Trigonal Ta5V2C6Si from first principles

The starting structure is that of TaC (Fm-3m), with 2/7 of the Ta replaced by V and 1/7 of the C replaced by Si in one ordered arrangement.

r2SCAN: meta-GGA DFT (our DFT code), gave the structure
PET-OMat-S: machine-learned potential, relaxed for itself

Computing times, on virtual CPUs of a shared Intel Xeon (Granite Rapids) server
Method | k-points | One run
r2SCAN (our DFT code) | 12×12×12 | 2.8 min on 8 CPUs
r2SCAN (VASP) | 12×12×12 | not given
PET-OMat-S | n/a | under 1 s on 1 CPU
One run is the wall time to compute the 14-atom cell from scratch, at fixed geometry with those k-points, plus any analysis of its bands, orbitals and charges, which differs between methods.

A machine-learned potential finds that this structure, once disturbed, distorts and gains at least 6 meV per atom. The formation energy's elemental references include diamond-cubic C. The density of states is a broadened average over interpolated bands, and can be 20% or more from the value at the Fermi level itself. The k-mesh alone can make changes of about 3% in the density of states, so its trend here is hardly resolved.

The crystal is trigonal (R3m). Its primitive cell in extended XYZ format, in Å:
14
Lattice="-1.5532 -2.6902 0 3.1064 0 0 0 1.7935 19.1032" pbc="T T T"
C 1.553 -0.897 14.56
C 0 0 12.17
C 1.553 0.897 9.594
C 1.553 -0.897 6.979
C 0 0 4.375
C 0 -1.793 1.758
Si 1.553 0.897 17.518
V 0 0 15.433
V 1.553 0.897 13.29
Ta 0 0 0.571
Ta 1.553 -0.897 10.911
Ta 0 0 8.251
Ta 0 -1.793 5.71
Ta 1.553 -0.897 3.052

Formation energy (eV/atom): r2SCAN gives −0.618, PET-OMat-S gives −0.545
Volume per atom (Å³): r2SCAN gives 11.40, PET-OMat-S gives 11.46
Density of states within 0.4 eV of E_F (states/eV per atom): r2SCAN gives 0.45

It has no band gap in r2SCAN, and the states at the Fermi level are mainly V d and Ta d.

At 0 K, PET-OMat-S finds almost no stiffness against one strain.